TiWCr2N2 (P4mm)

The starting structure is that of NbCrN (P4/nmm), with Nb replaced by equal parts of Ti and W in one ordered arrangement.

How was it computed?
Our DFT code relaxed the cell in r2SCAN, with our DFT code's soft PAW datasets, plane waves to 500 eV, Gaussian smearing of 0.1 eV. That geometry also served for the hybrid HSE06 (our DFT code). A copy was also relaxed with PBEsol (our DFT code).

Computing times, on virtual CPUs of a shared AMD EPYC server
Method | k-points | One run
r2SCAN (our DFT code) | 13×13×6 | 50 s on 1 CPU
r2SCAN (VASP) | 13×13×6 | not given
PBEsol (our DFT code) | 13×13×6 | 37 s on 1 CPU
OFR2 (VASP) | 13×13×6 | not given
r2SCAN+rVV10 (our DFT code) | 13×13×6 | 31 s on 1 CPU
HSE06 (our DFT code) | 12×12×6 | 66 s on 6 CPUs
HSE12+SOC (our DFT code) | 12×12×6 | 5.9 min on 16 CPUs
PBEsol+DMFT (w2dynamics) | 12×12×6 | not given
One run is the wall time to compute the 6-atom cell from scratch, at fixed geometry with those k-points, plus any analysis of its bands, orbitals and charges, which differs between methods. DMFT's k-points and times are for primitive cells, which can have fewer atoms, and one run covers its bands and all the iterations of its loop.

The properties listed below are for a state with no moment on Cr. HSE06 tends to make a metal's bands too wide and its moments too large, so a GGA is often nearer to measurement. The density of states is a broadened average over interpolated bands, and can be 20% or more from the value at the Fermi level itself.

Where are the atoms?
The crystal is tetragonal (P4mm). Its primitive cell in JSON:
{"lattice_angstrom": [[2.9395, 0.0, 0.0], [0.0, 2.9395, 0.0], [0.0, 0.0, 7.2163]], "species": ["N", "N", "Ti", "Cr", "Cr", "W"], "fractional": [[0.0, 0.0, 0.1326], [0.5, 0.5, 0.8647], [0.5, 0.5, 0.1757], [0.0, 0.0, 0.4132], [0.5, 0.5, 0.5882], [0.0, 0.0, 0.8256]]}

What is known of its stability?
At 0 K, PBEsol finds no imaginary vibration at the zone centre, though the machine-learned potential PET-OMat-S finds it unstable, with imaginary vibration in a supercell of 24 atoms (down to 103i cm⁻¹).

What does the calculation predict?
Property | r2SCAN | HSE06 | PBEsol
Formation energy (eV/atom) | −0.679 | n/a | −0.791
Volume per atom (Å³) | 10.39 | n/a | 10.24
Bulk modulus (GPa) | n/a | n/a | 318
Density of states at E_F (states/eV per atom) | 0.41 | 0.33 | 0.42
Shear modulus (GPa) | n/a | n/a | 183

It has no band gap in r2SCAN, and the states at the Fermi level are mainly Cr d and W d. It has none in HSE06 or HSE12+SOC either. Dynamical mean-field theory (PBEsol+DMFT in w2dynamics; U = 5.7 eV and J = 0.7 eV on Cr d; U = 4.6 eV and J = 0.57 eV on Ti d; a static U of 6 eV on N p) describes the paramagnet at 600 K. Such results depend on U and J, and some true Mott insulators stay metals. The paramagnet is a Fermi liquid. It has a mass enhancement of 1.2 and no large unscreened d moment.